Orthorhombic Pb3Cd3STe5 from first principles

This crystal was built from Pb3Sn3STe5 (Pmmm; itself made from PbSnTe2 by substitution) by replacing Sn by Cd.

r2SCAN: meta-GGA DFT (our DFT code), gave the structure
PBE: plane-wave DFT (our DFT code), relaxed for itself
SevenNet-0: machine-learned potential, relaxed for itself

Computing times, on virtual CPUs of a shared Intel Xeon (Granite Rapids) server
Method | k-points | One run
r2SCAN (our DFT code) | 7×5×2 | 3.6 min on 2 CPUs
r2SCAN (VASP) | 7×5×2 | not given
PBE (our DFT code) | 7×5×2 | 2.8 min on 1 CPU
SevenNet-0 | n/a | under 1 s on 1 CPU
One run is the wall time to compute the 12-atom cell from scratch, at fixed geometry with those k-points, plus any analysis of its bands, orbitals and charges, which differs between methods.

A machine-learned potential finds that this structure, once disturbed, distorts and gains at least 77 meV per atom. The density of states is a broadened average over interpolated bands, and can be 20% or more from the value at the Fermi level itself. The formation energy's elemental references include the S8 molecule.

data_Pb3Cd3STe5
_symmetry_space_group_name_H-M 'Pmmm'
_symmetry_Int_Tables_number 47
_cell_length_a 4.424
_cell_length_b 6.158
_cell_length_c 13.339
_cell_angle_alpha 90
_cell_angle_beta 90
_cell_angle_gamma 90
loop_
_atom_site_label
_atom_site_fract_x
_atom_site_fract_y
_atom_site_fract_z
S1 0 0.5 0.5
Cd1 0.5 0.5 0
Cd2 0.5 0.5 0.3533
Te1 0 0.5 0.1749
Te2 0.5 0 0
Te3 0.5 0 0.335
Pb1 0 0 0.1668
Pb2 0 0 0.5

At 0 K, SevenNet-0 finds it unstable, with imaginary vibration at the zone centre (down to 113i cm⁻¹).

Formation energy (eV/atom): r2SCAN gives −0.415, PBE gives −0.304, SevenNet-0 gives −0.341
Volume per atom (Å³): r2SCAN gives 30.28, PBE gives 30.92, SevenNet-0 gives 30.78
Density of states within 0.4 eV of E_F (states/eV per atom): r2SCAN gives 0.14, PBE gives 0.18

It has no band gap in r2SCAN.